Computed properties of Fe12CoNiPt2 (I4/mmm)

Fe12CoNiPt2 was built from Fe6CoPt (P4/mmm; itself made from Fe3Co by substitution) by replacing 50% of the Co by Ni in an ordered pattern.

The geometry is from r2SCAN (VASP, 450 eV cutoff) under symmetry constraints. Values from PBEsol (VASP) and the machine-learned potential PET-OMat-S follow a separate relaxation.

Computing times, on virtual CPUs of a shared Intel Xeon server
Method | k-points | One run
r2SCAN (VASP) | 6×6×6 | not given
r2SCAN (GPAW) | 6×6×6 | 20 min on 8 CPUs
PBEsol (VASP) | 6×6×6 | not given
SCAN (VASP) | 6×6×6 | not given
PET-OMat-S | n/a | under 1 s on 1 CPU
One run is the wall time to compute the 16-atom cell from scratch, at fixed geometry with those k-points, plus any analysis of its bands, orbitals and charges, which differs between methods.

r2SCAN tends to overstate a metal's moments. The spins were started parallel, and another order may lie lower.

The crystal is tetragonal (I4/mmm). Its primitive cell in extended XYZ format, in Å:
16
Lattice="-4.1218 4.1218 0 -4.1218 -4.1218 0 4.1218 0 5.7828" pbc="T T T"
Fe -2.061 -2.061 0
Fe -2.061 2.061 0
Fe -6.169 0 1.383
Fe -2.075 0 1.383
Fe -4.122 -2.047 1.383
Fe -4.122 2.047 1.383
Fe -2.061 -2.061 2.891
Fe -2.061 2.061 2.891
Fe 2.047 0 4.4
Fe -2.047 0 4.4
Fe 0 2.047 4.4
Fe 0 -2.047 4.4
Ni 0 0 0
Co -4.122 0 0
Pt 0 0 2.871
Pt -4.122 0 2.912

Method | Formation energy (eV/atom) | Spin moment per atom (μB) | Volume per atom (Å³) | Bulk modulus (GPa)
r2SCAN | −0.135 | 2.39 | 12.28 | n/a
PBEsol | −0.006 | 2.19 | 11.79 | n/a
PET-OMat-S | −0.038 | n/a | 12.35 | 164

It has no band gap in r2SCAN, and the states at the Fermi level are mainly Fe d. Local-orbital PBEsol in the program CP2K has no result, as it didn't converge within the allowed steps.

At 0 K, PET-OMat-S finds no imaginary vibration in a supercell of 64 atoms.